Relaxed structures: Ag2S

Biaxial strain was applied to Ag2S in the (001) plane. Positive strain is tensile. The atoms and the rest of the lattice relaxed, so that the only stress is the imposed one.

Ag2S (Cmcm), -0.8% biaxial strain in the (001) plane, relaxed in PBEsol (Quantum ESPRESSO):
{"group": "Cmcm", "cell": {"a": 4.615, "b": 6.89, "c": 7.301}, "sites": [["Ag", "4b", 0, 0.5, 0], ["Ag", "4c", 0, 0.1045, 0.75], ["S", "4c", 0, 0.2746, 0.25]]}

Ag2S (Cmcm), -1.6% biaxial strain in the (001) plane, relaxed in PBEsol (Quantum ESPRESSO):
{"group": "Cmcm", "cell": {"a": 4.578, "b": 6.835, "c": 7.404}, "sites": [["Ag", "4b", 0, 0.5, 0], ["Ag", "4c", 0, 0.1021, 0.75], ["S", "4c", 0, 0.2767, 0.25]]}

Ag2S (Cmcm), -2.4% biaxial strain in the (001) plane, relaxed in PBEsol (Quantum ESPRESSO):
{"group": "Cmcm", "cell": {"a": 4.54, "b": 6.779, "c": 7.502}, "sites": [["Ag", "4b", 0, 0.5, 0], ["Ag", "4c", 0, 0.0999, 0.75], ["S", "4c", 0, 0.2788, 0.25]]}

Ag2S (Cmcm), -2.4% biaxial strain in the (001) plane, other dimensions held, relaxed in PBEsol (Quantum ESPRESSO):
{"group": "Cmcm", "cell": {"a": 4.54, "b": 6.779, "c": 7.206}, "sites": [["Ag", "4b", 0, 0.5, 0], ["Ag", "4c", 0, 0.1146, 0.75], ["S", "4c", 0, 0.2641, 0.25]]}
